Relaxed structures: ScGe2SbTe5

In ScGe2SbTe5, one Ge atom in 8 (site 1 of 2) was replaced by Al, Ga or In. All runs used one cell of 36 atoms, in which the atoms and the lattice relaxed.

Al substituting for Ge (site 1 of 2) in ScGe2SbTe5 (P3m1), 1 in 8, spin-polarized, relaxed in rVV10:
{"group": "P3m1", "cell": {"a": 8.549, "c": 17.273}, "sites": [["Al", "1a", 0, 0, 0.9001], ["Ge", "1c", "2/3", "1/3", 0.1005], ["Ge", "3d", 0.0002, 0.5001, 0.8934], ["Ge", "3d", 0.167, 0.3339, 0.101], ["Sb", "1b", "1/3", "2/3", 0.679], ["Sb", "3d", 0.3333, 0.1666, 0.6719], ["Sc", "1b", "1/3", "2/3", 0.3183], ["Sc", "3d", 0.3333, 0.1666, 0.3192], ["Te", "1a", 0, 0, 0.2176], ["Te", "1a", 0, 0, 0.5733], ["Te", "1b", "1/3", "2/3", 0.0087], ["Te", "1c", "2/3", "1/3", 0.4101], ["Te", "1c", "2/3", "1/3", 0.8019], ["Te", "3d", 0.0036, 0.5018, 0.5749], ["Te", "3d", 0.1631, 0.3262, 0.8045], ["Te", "3d", 0.1671, 0.3342, 0.409], ["Te", "3d", 0.3274, 0.1637, 0.0068], ["Te", "3d", 0.5008, 0.0015, 0.2161]]}

Ga substituting for Ge (site 1 of 2) in ScGe2SbTe5 (P3m1), 1 in 8, relaxed in rVV10:
{"group": "P3m1", "cell": {"a": 8.556, "c": 17.336}, "sites": [["Ga", "1a", 0, 0, 0.9015], ["Ge", "1c", "2/3", "1/3", 0.103], ["Ge", "3d", 0.0025, 0.5012, 0.8905], ["Ge", "3d", 0.1667, 0.3335, 0.1008], ["Sb", "1b", "1/3", "2/3", 0.6807], ["Sb", "3d", 0.3349, 0.1675, 0.6687], ["Sc", "1b", "1/3", "2/3", 0.3202], ["Sc", "3d", 0.3337, 0.1669, 0.3197], ["Te", "1a", 0, 0, 0.2194], ["Te", "1a", 0, 0, 0.5713], ["Te", "1b", "1/3", "2/3", 0.009], ["Te", "1c", "2/3", "1/3", 0.4101], ["Te", "1c", "2/3", "1/3", 0.8014], ["Te", "3d", 0.0012, 0.5006, 0.22], ["Te", "3d", 0.0032, 0.5016, 0.5733], ["Te", "3d", 0.1665, 0.333, 0.4103], ["Te", "3d", 0.1672, 0.3343, 0.8008], ["Te", "3d", 0.3366, 0.1683, 0.0105]]}

In substituting for Ge (site 1 of 2) in ScGe2SbTe5 (P3m1), 1 in 8, relaxed in rVV10:
{"group": "P3m1", "cell": {"a": 8.584, "c": 17.352}, "sites": [["Ge", "1c", "2/3", "1/3", 0.1073], ["Ge", "3d", 0.0018, 0.5009, 0.8906], ["Ge", "3d", 0.1678, 0.3356, 0.1016], ["In", "1a", 0, 0, 0.9027], ["Sb", "1b", "1/3", "2/3", 0.6773], ["Sb", "3d", 0.3355, 0.1677, 0.6681], ["Sc", "1b", "1/3", "2/3", 0.3212], ["Sc", "3d", 0.3325, 0.1662, 0.3197], ["Te", "1a", 0, 0, 0.2191], ["Te", "1a", 0, 0, 0.5717], ["Te", "1b", "1/3", "2/3", 0.009], ["Te", "1c", "2/3", "1/3", 0.409], ["Te", "1c", "2/3", "1/3", 0.8013], ["Te", "3d", 0.0013, 0.5007, 0.5722], ["Te", "3d", 0.0022, 0.5011, 0.22], ["Te", "3d", 0.1663, 0.3326, 0.4103], ["Te", "3d", 0.1704, 0.3408, 0.7987], ["Te", "3d", 0.3406, 0.1703, 0.0127]]}
